Relaxed structures: Bi4Se3Te3

One point defect at a time was put into Bi4Se3Te3: Te vacancy (site 1 of 3); Se-on-Bi antisite (site 1 of 4); Te-on-Bi antisite (site 3 of 4). The perfect cell has 30 atoms. Its lattice was held, and the atoms relaxed.

Bi4Se3Te3 (Cm), relaxed in r2SCAN+D3(BJ):
{"group": "Cm", "cell": {"a": 7.383, "b": 4.263, "c": 20.412, "beta": 96.92}, "sites": [["Bi", "2a", 0.1954, 0.5, 0.0873], ["Bi", "2a", 0.1999, 0, 0.5997], ["Bi", "2a", 0.301, 0, 0.903], ["Bi", "2a", 0.3054, 0.5, 0.4149], ["Se", "2a", 0.0027, 0.5, 0.5077], ["Se", "2a", 0.3911, 0.5, 0.6732], ["Se", "2a", 0.4985, 0.5, 0.996], ["Te", "2a", 0.1053, 0.5, 0.8159], ["Te", "2a", 0.1094, 0, 0.3273], ["Te", "2a", 0.3914, 0, 0.175]]}

A neutral Te vacancy (site 1 of 3) in Bi4Se3Te3 (Cm), 30-atom cell, relaxed in r2SCAN+D3(BJ):
29
Lattice="-6.3939 3.6915 0 6.3939 3.6915 0 -2.1313 -1.2305 -20.2633" pbc="T T T"
Se -0.061 2.426 -20.242
Se -4.264 2.527 -20.239
Se -2.075 6.119 -20.239
Bi 2.138 3.695 -18.388
Bi -6.391 3.69 -18.328
Bi -2.131 3.694 -18.328
Te -2.143 1.223 -16.579
Te 2.131 1.248 -16.585
Te 0.015 4.913 -16.585
Se -4.268 2.459 -13.611
Se 0.002 2.462 -13.624
Se -2.136 6.149 -13.611
Bi -6.389 3.686 -12.117
Bi -2.133 3.699 -12.117
Bi 2.121 3.685 -12.115
Se -4.263 4.915 -10.257
Se -0.006 4.925 -10.257
Se -2.13 1.231 -10.232
Bi -4.258 2.459 -8.351
Bi -0.005 2.458 -8.356
Bi 4.263 2.466 -8.351
Te -0.015 0.009 -6.577
Te -2.131 3.674 -6.577
Te 2.144 3.699 -6.576
Te -4.26 4.921 -3.49
Te 0 4.925 -3.49
Bi -4.087 2.36 -1.834
Bi -0.161 2.368 -1.819
Bi 4.263 2.664 -1.834

A neutral Te vacancy (site 1 of 3) in Bi4Se3Te3 (Cm), 30-atom cell, relaxed in rVV10:
29
Lattice="-6.5326 3.7716 0 6.5326 3.7716 0 -2.1775 -1.2572 -20.0486" pbc="T T T"
Se -0.072 2.473 -20.022
Se -4.358 2.595 -20.018
Se -2.109 6.243 -20.018
Bi -6.531 3.77 -18.065
Bi -2.178 3.774 -18.065
Bi 2.183 3.775 -18.128
Te -2.196 1.247 -16.284
Te 2.177 1.281 -16.293
Te 0.02 5.016 -16.293
Se -4.359 2.512 -13.583
Se 0 2.514 -13.604
Se 4.351 2.512 -13.583
Bi -6.53 3.766 -12.047
Bi -2.181 3.777 -12.047
Bi 2.168 3.766 -12.047
Se -4.354 5.018 -10.172
Se -0.008 5.035 -10.172
Se -2.175 1.259 -10.148
Bi -4.354 2.515 -8.227
Bi -0.003 2.513 -8.238
Bi 4.356 2.515 -8.227
Te -0.023 0.015 -6.43
Te -2.176 3.745 -6.43
Te 2.196 3.782 -6.43
Te -4.35 5.027 -3.546
Te 0.001 5.034 -3.546
Bi -4.186 2.415 -1.854
Bi 4.354 2.711 -1.854
Bi -0.149 2.428 -1.832

A neutral Se-on-Bi antisite (site 1 of 4) in Bi4Se3Te3 (Cm), 30-atom cell, spin-polarized, relaxed in r2SCAN+D3(BJ):
30
Lattice="-6.3939 3.6915 0 6.3939 3.6915 0 -2.1313 -1.2305 -20.2633" pbc="T T T"
Se -4.242 2.466 -20.121
Se 0.017 2.452 -20.145
Se -2.125 6.125 -20.126
Bi -6.384 3.679 -18.262
Bi 2.147 3.688 -18.262
Bi -2.125 3.685 -18.237
Te -2.119 1.2 -16.468
Te -4.259 4.918 -16.504
Te 0.033 4.924 -16.472
Se 0.158 2.368 -13.703
Se -4.099 2.673 -13.59
Se -2.227 5.89 -13.588
Se -2.333 3.796 -12.48
Bi -0.013 0.125 -12.043
Bi 2.013 3.628 -12.048
Se -2.151 1.23 -10.303
Se 1.941 1.335 -10.312
Se 0.001 4.94 -10.308
Bi -0.102 2.52 -8.457
Bi -4.301 2.444 -8.431
Bi 4.26 2.505 -8.43
Te -0.037 0.02 -6.683
Te 2.1 3.713 -6.685
Te -2.209 3.739 -6.628
Te -2.122 1.224 -3.507
Te -4.264 4.917 -3.507
Te 0.012 4.911 -3.507
Bi -4.259 2.447 -1.736
Bi 0.006 2.457 -1.733
Bi -2.13 6.15 -1.728

A neutral Se-on-Bi antisite (site 1 of 4) in Bi4Se3Te3 (Cm), 30-atom cell, spin-polarized, relaxed in rVV10:
30
Lattice="-6.5326 3.7716 0 6.5326 3.7716 0 -2.1775 -1.2572 -20.0486" pbc="T T T"
Se -4.329 2.525 -19.897
Se 0.017 2.507 -19.924
Se -2.172 6.249 -19.901
Bi -6.525 3.757 -18.009
Bi -2.171 3.764 -17.976
Bi 2.193 3.769 -18.01
Te -2.166 1.21 -16.179
Te 2.171 1.258 -16.213
Te 0.047 5.036 -16.185
Se 0.121 2.446 -13.656
Se -4.193 2.693 -13.523
Se -2.251 6.035 -13.521
Se -2.345 3.848 -12.355
Bi -0.023 0.095 -11.981
Bi 2.082 3.731 -11.989
Se -2.201 1.284 -10.231
Se 2.003 1.352 -10.21
Se -0.019 5.042 -10.232
Bi -4.402 2.509 -8.315
Bi -0.08 2.564 -8.339
Bi 4.342 2.566 -8.315
Te -0.042 0.025 -6.526
Te -2.258 3.824 -6.495
Te 2.143 3.797 -6.53
Te -2.171 1.256 -3.564
Te 2.17 1.253 -3.561
Te 0.009 5.018 -3.562
Bi -4.357 2.5 -1.757
Bi 0.001 2.512 -1.753
Bi 4.349 2.516 -1.749

A neutral Te-on-Bi antisite (site 3 of 4) in Bi4Se3Te3 (Cm), 30-atom cell, relaxed in r2SCAN+D3(BJ):
30
Lattice="-6.3939 3.6915 0 6.3939 3.6915 0 -2.1313 -1.2305 -20.2633" pbc="T T T"
Se -4.385 2.39 -20.185
Se -0.048 2.471 -20.103
Se -2.147 6.106 -20.103
Bi -6.411 3.636 -18.331
Bi 2.074 3.704 -18.331
Te -2.19 3.657 -18.182
Te -2.133 1.317 -16.558
Te -4.188 4.877 -16.558
Te 0.141 5.003 -16.438
Se -4.231 2.479 -13.66
Se 0.043 2.464 -13.681
Se 4.287 2.497 -13.681
Bi 0.026 0.019 -12.173
Bi -2.105 3.707 -12.176
Bi 2.161 3.704 -12.173
Se -2.106 1.256 -10.33
Se -4.228 4.931 -10.33
Se 0.024 4.936 -10.314
Bi -4.246 2.471 -8.452
Bi 0.021 2.478 -8.431
Bi -2.106 6.162 -8.431
Te -6.369 3.701 -6.67
Te -2.115 3.701 -6.673
Te 2.152 3.708 -6.67
Te -2.165 1.204 -3.496
Te 2.091 1.214 -3.496
Te -0.087 4.872 -3.525
Bi -4.304 2.437 -1.707
Bi -0.041 2.437 -1.743
Bi 4.222 2.438 -1.743

A neutral Te-on-Bi antisite (site 3 of 4) in Bi4Se3Te3 (Cm), 30-atom cell, relaxed in rVV10:
30
Lattice="-6.5326 3.7716 0 6.5326 3.7716 0 -2.1775 -1.2572 -20.0486" pbc="T T T"
Se -4.455 2.457 -19.967
Se -0.051 2.521 -19.892
Se -2.197 6.239 -19.892
Bi -6.546 3.725 -18.079
Bi 2.131 3.783 -18.079
Te -2.227 3.743 -17.939
Te -2.175 1.322 -16.279
Te -4.298 4.998 -16.279
Te 0.125 5.101 -16.162
Se -4.337 2.525 -13.628
Se 0.047 2.513 -13.64
Se 4.377 2.556 -13.64
Bi 0.023 0.017 -12.095
Bi -2.154 3.785 -12.095
Bi 2.204 3.783 -12.095
Se -2.156 1.287 -10.23
Se -4.318 5.032 -10.23
Se 0.023 5.042 -10.208
Bi -4.345 2.52 -8.321
Bi 0.015 2.53 -8.292
Bi -2.156 6.291 -8.292
Te -6.512 3.778 -6.503
Te -2.164 3.78 -6.501
Te 2.193 3.786 -6.503
Te -2.211 1.235 -3.554
Te 2.142 1.24 -3.554
Te -0.072 4.987 -3.584
Bi -0.036 2.494 -1.769
Bi 4.32 2.494 -1.769
Bi -4.385 2.497 -1.73
